Relaxed structures: InGaN2

One point defect at a time was put into InGaN2: Ga vacancy (site 3 of 3); H interstitial. The perfect cell has 36 atoms. Its lattice was held, and the atoms relaxed.

A neutral Ga vacancy (site 3 of 3) in InGaN2 (P3m1), 36-atom cell, spin-polarized, relaxed in PBE (VASP):
{"group": "P31m", "cell": {"a": 5.886, "c": 16.686}, "sites": [["Ga", "1a", 0, 0, 0.1623], ["Ga", "2b", "1/3", "2/3", 0.1645], ["Ga", "2b", "1/3", "2/3", 0.8318], ["Ga", "3c", 0, 0.6625, 0.6748], ["In", "1a", 0, 0, 0.5107], ["In", "2b", "1/3", "2/3", 0.5064], ["In", "3c", 0, 0.6591, 0.9969], ["In", "3c", 0, 0.6686, 0.3288], ["N", "1a", 0, 0, 0.2787], ["N", "1a", 0, 0, 0.6435], ["N", "1a", 0, 0, 0.9645], ["N", "2b", "1/3", "2/3", 0.2808], ["N", "2b", "1/3", "2/3", 0.6363], ["N", "2b", "1/3", "2/3", 0.9474], ["N", "3c", 0, 0.5967, 0.7878], ["N", "3c", 0, 0.6642, 0.129], ["N", "3c", 0, 0.6697, 0.4581]]}

A neutral H interstitial in InGaN2 (P3m1), 36-atom cell, relaxed in PBE (VASP):
37
Lattice="5.0972 -2.9428 0 0 -5.8857 0 0 0 -16.6862" pbc="T T T"
N 3.401 -7.834 -14.559
N 1.696 -4.891 -14.559
N 0 -1.943 -14.569
Ga 0 -5.872 -13.967
Ga 3.402 -5.866 -13.977
Ga 1.695 -2.923 -13.977
N 0 -5.858 -12.028
N 3.404 -5.851 -12.041
N 1.693 -2.908 -12.041
In 3.393 -7.813 -11.244
In 1.705 -4.87 -11.244
In 0 -1.932 -11.218
N 3.385 -7.775 -9.074
N 1.712 -4.832 -9.074
N 0 -1.896 -9.032
In 0 -5.796 -8.301
In 3.392 -5.823 -8.252
In 1.705 -2.88 -8.252
N 0 -5.441 -6.099
N 3.353 -5.887 -6.022
N 1.744 -2.944 -6.022
H 0 -0.526 -5.744
Ga 3.296 -7.776 -5.382
Ga 1.802 -4.834 -5.382
Ga 0 -2.456 -5.284
N 1.709 -4.927 -3.428
N 0 -2.025 -3.415
N 3.388 -1.984 -3.428
Ga 3.371 -5.919 -2.777
Ga 1.726 -2.977 -2.777
Ga 0 -0.01 -2.842
N 3.393 -5.903 -0.863
N 1.704 -2.961 -0.863
N 0 -0.018 -0.915
In 0 -1.969 -0.059
In 1.688 -4.926 -0.047
In 3.409 -1.983 -0.047
